K2CoAs2O7 (P-421m)

The starting structure is that of K2CuP2O7 (P21212), with Cu replaced by Co, and P replaced by As.

Method
VASP relaxed the atoms and the lattice in PBE+U, with PBE PAW potentials (O, K_sv, Co, As), a 520 eV cutoff, Gaussian smearing of 0.05 eV, U = 3.32 eV on Co d and 3×3×4 k-points along the computed cell's own vectors. r2SCAN was run once at that geometry, with no U, from the same starting spins. The spins are collinear and spin–orbit coupling is left out, so no moment has an orbital part. An atom's moment is the part within a sphere round it, so the atoms' moments needn't add up to the cell's. In a test, such moments on V to Ni lay typically 0.2 to 0.4 μB from measured ordered moments. In a test, a search of spin orders like the one below ended with antiparallel spins for three in four known antiferromagnets, and with parallel ones for seven in eight ferromagnets.

Computing times, on virtual CPUs of a shared server
Method | k-points | Work | Runs | Total CPU time
PBE+U (VASP) | 3×3×4 | 1 cell of 24 atoms, relaxed | 5 | 74 min
r2SCAN (VASP) | 3×3×4 | 1 cell of 24 atoms, fixed geometry | 1 | 48 min
A total includes any relaxation, mostly from another method's geometry, and further runs for band edges, spin states, other properties or references, whose cells and meshes can differ.

The PBE+U formation energy is against the pure elements, each relaxed by the same method but with no U on Co. It includes the fitted corrections of Wang et al. (2021) that the Materials Project uses: −0.687 eV for each O and −1.638 eV for each Co. In a test on known compounds, such values lay typically 0.05 eV per atom from measured enthalpies, and over 0.18 in one case of ten. It doesn't show whether the crystal is stable against other compounds.

Structure
The crystal is tetragonal (P-421m). Its 24-atom cell in JSON:
{"lattice_angstrom": [[8.3547, 0.0, 0.0], [0.0, 8.3547, 0.0], [0.0, 0.0, 5.8923]], "species": ["O", "O", "O", "O", "O", "O", "O", "O", "O", "O", "O", "O", "O", "O", "K", "K", "K", "K", "Co", "Co", "As", "As", "As", "As"], "fractional": [[0.0, 0.5, 0.6631], [0.5, 0.0, 0.3369], [0.6857, 0.4192, 0.6766], [0.1857, 0.0808, 0.3234], [0.3143, 0.5808, 0.6766], [0.8143, 0.9192, 0.3234], [0.4192, 0.3143, 0.3234], [0.9192, 0.1857, 0.6766], [0.5808, 0.6857, 0.3234], [0.0808, 0.8143, 0.6766], [0.1395, 0.6395, 0.2574], [0.6395, 0.8605, 0.7426], [0.8605, 0.3605, 0.2574], [0.3605, 0.1395, 0.7426], [0.8356, 0.6644, 0.0101], [0.3356, 0.8356, 0.9899], [0.1644, 0.3356, 0.0101], [0.6644, 0.1644, 0.9899], [0.5, 0.5, 0.5], [0.0, 0.0, 0.5], [0.1414, 0.6414, 0.5421], [0.6414, 0.8586, 0.4579], [0.8586, 0.3586, 0.5421], [0.3586, 0.1414, 0.4579]]}

Spin moments in μB, in the same order of atoms:
PBE+U: 0.00 0.00 0.03 −0.03 0.03 −0.03 0.03 −0.03 0.03 −0.03 0.00 0.00 0.00 0.00 0.00 0.00 0.00 0.00 2.71 −2.71 0.00 0.00 0.00 0.00
r2SCAN: 0.00 0.00 0.04 −0.04 0.04 −0.04 0.04 −0.04 0.04 −0.04 0.00 0.00 0.00 0.00 0.00 0.00 0.00 0.00 2.67 −2.67 0.00 0.00 0.00 0.00

Results
Property | Method and value
Net spin moment of the 24-atom cell | PBE+U gives 0.00 μB, r2SCAN gives 0.00 μB
Formation energy | PBE+U gives −1.891 eV/atom
Volume | PBE+U gives 17.14 Å³ per atom

In PBE+U the state given has antiparallel spins that cancel, and a gap at the computed k-points. Its spins started with sizes of 4 μB on Co. The crystal was first relaxed from a start with parallel spins, and one other pattern of signs was then tried at that geometry. That lay 6 meV per atom of Co below the first state, so it was relaxed in its turn and is the one given. The first had parallel spins, with a net moment of 6.00 μB for this cell. So small a difference leaves the true order open. The relaxation kept the symmetry of the atoms and their starting spins. Any distortions of under 0.02 Å were then averaged out. The crystal started in the space group P21212 and ended in P-421m. That change may belong to this one state at 0 K, and need not be seen in a sample.